Computed properties of La4SnSbTe2 (P2/m)

La4SnSbTe2 was modelled from La4GeAsTe2 (P2/m) by replacing Ge by Sn, then replacing As by Sb.

The DFT code relaxed the cell in r2SCAN, with the DFT code's soft PAW datasets, plane waves to 500 eV, Gaussian smearing of 0.1 eV. A copy was also relaxed with the hybrid HSE06 and PBEsol.

Computing times, on virtual CPUs of a shared AMD EPYC server
Method | k-points | One run
r2SCAN | 5×8×5 | 2.7 min on 1 CPU
PBEsol | 5×8×5 | 1.7 min on 1 CPU
r2SCAN+SOC | 5×8×5 | 2.8 min on 8 CPUs
HSE06 | 4×7×4 | 2.3 min on 6 CPUs
One run is the wall time to compute the 8-atom cell from scratch, at fixed geometry with those k-points, plus any analysis of its bands, orbitals and charges, which differs between methods.

HSE06 tends to make a metal's bands too wide and its moments too large, so a GGA is often nearer to measurement. The density of states is a broadened average over interpolated bands, and can be 20% or more from the value at the Fermi level itself.

data_La4SnSbTe2
_symmetry_space_group_name_H-M 'P2/m'
_symmetry_Int_Tables_number 10
_cell_length_a 8.026
_cell_length_b 4.636
_cell_length_c 8.029
_cell_angle_alpha 90
_cell_angle_beta 109.49
_cell_angle_gamma 90
loop_
_atom_site_label
_atom_site_fract_x
_atom_site_fract_y
_atom_site_fract_z
Sn1 0 0 0
Sb1 0 0.5 0.5
Te1 0.5 0.5 0
Te2 0.5 0 0.5
La1 0.2391 0 0.7489
La2 0.239 0.5 0.2442

Property | Method and value
Formation energy (eV/atom) | r2SCAN gives −1.594, HSE06 gives −1.582, PBEsol gives −1.343
Volume per atom (Å³) | r2SCAN gives 35.20, HSE06 gives 34.70, PBEsol gives 33.43
Bulk modulus (GPa) | r2SCAN gives 53, HSE06 gives 54, PBEsol gives 56
Density of states at E_F (states/eV per atom) | r2SCAN gives 0.33, HSE06 gives 0.27, PBEsol gives 0.35
Shear modulus (GPa) | r2SCAN gives 30, HSE06 gives 31, PBEsol gives 30
Debye temperature from elasticity (K) | r2SCAN gives 223, HSE06 gives 226, PBEsol gives 220

It has no band gap in r2SCAN. It has none in HSE06 either.

At 0 K, PBEsol finds no imaginary vibration at the zone centre.